Relaxed structures: Mo4Se5Te3

In Mo4Se5Te3, one Te atom in 6 (site 2 of 3) was replaced by S or I. All runs used one cell of 24 atoms, in which the atoms and the lattice relaxed.

Mo4Se5Te3 (Pm), relaxed in r2SCAN+D3(BJ):
{"group": "Pm", "cell": {"a": 5.849, "b": 3.386, "c": 13.564, "beta": 90.94}, "sites": [["Mo", "1a", 0.3495, 0, 0.2437], ["Mo", "1a", 0.6553, 0, 0.753], ["Mo", "1b", 0.1543, 0.5, 0.7523], ["Mo", "1b", 0.8404, 0.5, 0.2447], ["Se", "1a", 0.3183, 0, 0.6347], ["Se", "1a", 0.6762, 0, 0.1228], ["Se", "1a", 0.6822, 0, 0.3646], ["Se", "1b", 0.1718, 0.5, 0.1264], ["Se", "1b", 0.8269, 0.5, 0.8713], ["Te", "1a", 0.326, 0, 0.8908], ["Te", "1b", 0.1844, 0.5, 0.3815], ["Te", "1b", 0.8147, 0.5, 0.6142]]}

Mo4Se5Te3 (Pm), relaxed in rVV10:
{"group": "Pm", "cell": {"a": 5.947, "b": 3.445, "c": 13.675, "beta": 91.03}, "sites": [["Mo", "1a", 0.35, 0, 0.2436], ["Mo", "1a", 0.655, 0, 0.7531], ["Mo", "1b", 0.1538, 0.5, 0.7523], ["Mo", "1b", 0.8408, 0.5, 0.2447], ["Se", "1a", 0.3174, 0, 0.6335], ["Se", "1a", 0.6764, 0, 0.1215], ["Se", "1a", 0.683, 0, 0.3658], ["Se", "1b", 0.1717, 0.5, 0.1252], ["Se", "1b", 0.8269, 0.5, 0.8725], ["Te", "1a", 0.3259, 0, 0.8921], ["Te", "1b", 0.1856, 0.5, 0.3828], ["Te", "1b", 0.8135, 0.5, 0.6129]]}

S substituting for Te (site 2 of 3) in Mo4Se5Te3 (Pm), 1 in 6, relaxed in r2SCAN+D3(BJ):
24
Lattice="-5.8159 -3.362 -0.0182 5.8159 -3.362 0.0182 0.0446 3.362 13.4679" pbc="T T T"
Se -3.908 -3.365 1.638
Se -0.974 -5.043 1.691
Se 1.908 -3.359 1.656
Se -0.975 -1.681 1.698
Mo 0.974 -5.043 3.306
Mo -1.987 -3.366 3.29
Mo 3.829 -3.358 3.308
Mo 0.974 -1.681 3.316
Se 1.915 -3.367 4.952
Se 1.915 0.005 4.952
Te -1.009 -1.681 5.161
Te 4.826 -1.681 5.19
Te 1.063 -1.681 8.218
Se -1.877 -3.363 8.472
Se -1.877 0.001 8.472
S -4.768 -1.681 8.576
Mo -0.899 -1.681 10.078
Mo -3.838 -0.044 10.08
Mo 1.978 0.044 10.099
Mo -0.853 1.681 10.079
Se 1.034 -1.681 11.692
Se 1.021 1.681 11.779
Te -1.876 0.005 11.947
Te 3.94 -0.005 11.965

S substituting for Te (site 2 of 3) in Mo4Se5Te3 (Pm), 1 in 6, relaxed in rVV10:
24
Lattice="-5.9131 -3.4193 -0.0208 5.9131 -3.4193 0.0208 0.051 3.4193 13.5876" pbc="T T T"
Se -3.973 -3.422 1.635
Se -0.989 -5.129 1.69
Se 1.94 -3.416 1.656
Se -0.99 -1.71 1.698
Mo 0.991 -5.129 3.337
Mo -2.021 -3.424 3.318
Mo 3.893 -3.414 3.339
Mo 0.991 -1.71 3.347
Se 1.946 -3.425 5.013
Se 1.946 0.005 5.013
Te -1.029 -1.71 5.223
Te 4.907 -1.71 5.257
Te 1.088 -1.71 8.272
Se -1.902 -3.42 8.53
Se -1.902 0.001 8.53
S -4.842 -1.71 8.641
Mo -0.908 -1.71 10.165
Mo -3.898 -0.047 10.167
Mo 2.015 0.047 10.188
Mo -0.859 1.71 10.165
Se 1.056 -1.71 11.81
Se 1.042 1.71 11.902
Te -1.903 0.006 12.066
Te 4.01 -0.006 12.087

I substituting for Te (site 2 of 3) in Mo4Se5Te3 (Pm), 1 in 6, relaxed in r2SCAN+D3(BJ):
24
Lattice="-5.8412 -3.3873 -0.0513 5.8412 -3.3873 0.0513 0.1193 3.3873 13.5531" pbc="T T T"
Se -3.942 -3.387 1.623
Se -0.996 -5.081 1.702
Se 1.899 -3.387 1.675
Se -0.994 -1.694 1.7
Mo 0.955 -5.081 3.321
Mo -2.023 -3.385 3.281
Mo 3.818 -3.389 3.332
Mo 0.955 -1.694 3.322
Se 1.889 -3.388 4.959
Se 1.889 0.001 4.959
Te -1.042 -1.694 5.163
Te 4.797 -1.694 5.211
I -4.674 -1.694 8.181
Te 1.16 -1.694 8.328
Se -1.771 -3.388 8.597
Se -1.771 0.001 8.597
Mo -0.797 -1.694 10.202
Mo -3.729 0.014 10.183
Mo 2.112 -0.014 10.235
Mo -0.81 1.694 10.205
Se 1.135 -1.694 11.839
Se 1.128 1.694 11.826
Te -1.799 0.008 12.073
Te 4.042 -0.008 12.124

I substituting for Te (site 2 of 3) in Mo4Se5Te3 (Pm), 1 in 6, relaxed in rVV10:
24
Lattice="-5.9371 -3.4454 -0.0573 5.9371 -3.4454 0.0573 0.134 3.4454 13.6887" pbc="T T T"
Se -4.007 -3.445 1.619
Se -1.012 -5.168 1.702
Se 1.93 -3.445 1.676
Se -1.01 -1.723 1.699
Mo -2.056 -3.442 3.309
Mo 0.97 -5.168 3.353
Mo 3.881 -3.448 3.367
Mo 0.969 -1.723 3.354
Se 1.917 -3.446 5.021
Se 1.917 0.001 5.021
Te -1.063 -1.723 5.229
Te 4.871 -1.723 5.282
I -4.729 -1.723 8.237
Te 1.197 -1.723 8.398
Se -1.784 -3.447 8.671
Se -1.784 0.001 8.671
Mo -0.796 -1.723 10.306
Mo -3.782 0.006 10.284
Mo 2.156 -0.006 10.341
Mo -0.802 1.723 10.309
Se 1.167 -1.723 11.974
Se 1.156 1.723 11.969
Te -1.818 0.008 12.208
Te 4.119 -0.008 12.265
